Orthorhombic Ti3Pb from first principles

This crystal was built from Ti3Sn (Cmcm) by replacing Sn by Pb.

Method
r2SCAN: meta-GGA DFT, gave the structure
HSE06: hybrid DFT, relaxed for itself
PBEsol: plane-wave DFT, relaxed for itself
MACE-MPA-0: machine-learned potential, relaxed for itself

Computing times, on virtual CPUs of a shared AMD EPYC server
Method | k-points | One run
r2SCAN | 7×7×8 | 64 s on 1 CPU
PBEsol | 7×7×8 | 47 s on 1 CPU
r2SCAN+SOC | 7×7×8 | 89 s on 2 CPUs
HSE06 | 6×6×7 | 67 s on 6 CPUs
HISS | 6×6×7 | 92 s on 6 CPUs
MACE-MPA-0 | n/a | under 1 s on 1 CPU
PBEsol+DMFT (w2dynamics) | 8×6×6 | not given
One run is the wall time to compute the 8-atom cell from scratch, at fixed geometry with those k-points, plus any analysis of its bands, orbitals and charges, which differs between methods. DMFT's k-points and times are for primitive cells, which can have fewer atoms, and one run covers its bands and all the iterations of its loop.

HSE06 tends to make a metal's bands too wide and its moments too large, so a GGA is often nearer to measurement. The density of states is a broadened average over interpolated bands, and can be 20% or more from the value at the Fermi level itself.

Properties
Property | r2SCAN | HSE06 | PBEsol | MACE-MPA-0
Formation energy (eV/atom) | −0.130 | −0.088 | −0.124 | −0.073
Volume per atom (Å³) | 18.38 | 18.16 | 17.91 | 18.61
Bulk modulus (GPa) | n/a | n/a | 118 | n/a
Density of states within 0.4 eV of E_F (states/eV per atom) | 1.13 | 0.74 | 1.23 | n/a
Shear modulus (GPa) | n/a | n/a | 33 | n/a
Debye temperature from elasticity (K) | n/a | n/a | 259 | n/a

It has no band gap in r2SCAN, and the states at the Fermi level are mainly Ti d. It has none in HSE06 or HISS either. Dynamical mean-field theory (PBEsol+DMFT in w2dynamics; U = 3.7 eV and J = 0.57 eV on Ti d) describes the paramagnet at 600 K. Such results depend on U and J. The paramagnet is a Fermi liquid. It has a mass enhancement of 1.3 and no large unscreened d moment.

Stability
At 0 K, r2SCAN finds no imaginary vibration at the zone centre, though MACE-MPA-0 finds it unstable against strain.

Structure
The crystal is orthorhombic (Cmcm). Its primitive cell in extended XYZ format, in Å:
8
Lattice="2.8996 -5.2991 0 2.8996 5.2991 0 0 0 4.7847" pbc="T T T"
Ti 2.9 -3.429 1.196
Ti 2.9 3.429 3.589
Ti 1.375 -0.763 1.196
Ti 4.424 0.763 3.589
Ti 1.375 0.763 3.589
Ti 4.424 -0.763 1.196
Pb 2.9 1.776 1.196
Pb 2.9 -1.776 3.589